Computed properties of TlCdCrCl6 (P312)

The starting structure is a calculated one from the Alexandria database (agm005097712).

How was it computed?
VASP relaxed the cell in PBEsol, with PBE PAW potentials (Cl, Cr_pv, Cd, Tl_d), a 520 eV cutoff, Gaussian smearing of 0.02 eV. That geometry also served for the hybrid HSE06 (VASP). A copy was also relaxed with the machine-learned potential SevenNet-0.

Computing times, on virtual CPUs of a shared Intel Xeon server
Method | k-points | One run
PBEsol (VASP) | 5×5×4 | not given
rSCAN (GPAW) | 5×5×4 | 18 min on 8 CPUs
rMS-RPBEl (VASP) | 5×5×4 | not given
sX-LDA (VASP) | 3×3×2 | not given
HSE06 (VASP) | 3×3×3 | not given
SevenNet-0 | n/a | under 1 s on 1 CPU
One run is the wall time to compute the 9-atom cell from scratch, at fixed geometry with those k-points, plus any analysis of its bands, orbitals and charges, which differs between methods. Semilocal runs correct the energies, forces and stresses of HSE06 (VASP) for a coarse k-mesh, and a single run's time leaves them out.

Spin-orbit coupling is left out of the properties listed below, though the crystal holds Tl. The HSE06 k-mesh is coarse, which can put its gap about 0.05 eV off. The spins were started parallel, and another order may lie lower.

Where are the atoms?
{"space_group": "P312 (No. 149)", "abc_angstrom": [6.482, 6.482, 6.816], "angles": [90, 90, 120], "sites": [["Cl", "6l", 0.3846, 0.0332, 0.2988], ["Cr", "1f", 0.6667, 0.3333, 0.5], ["Cd", "1d", 0.3333, 0.6667, 0.5], ["Tl", "1a", 0, 0, 0]]}

What is known of its stability?
At 0 K, SevenNet-0 finds no imaginary vibration in a supercell of 72 atoms.

What does the calculation predict?
Band gap (eV): PBEsol gives 1.57, HSE06 gives 3.34
Formation energy (eV/atom): PBEsol gives −1.101, SevenNet-0 gives −1.188
Spin moment per atom (μB): PBEsol gives 0.33, HSE06 gives 0.33
Volume per atom (Å³): PBEsol gives 27.56, SevenNet-0 gives 29.48

In PBEsol the valence edge is mainly Cr d; the conduction edge is mainly Cr d. LDA in the program GPAW disagrees on the volume per atom, giving 25.45 Å³. PBEsol+DMFT in the program w2dynamics has no result, as its self-consistent loop didn't settle.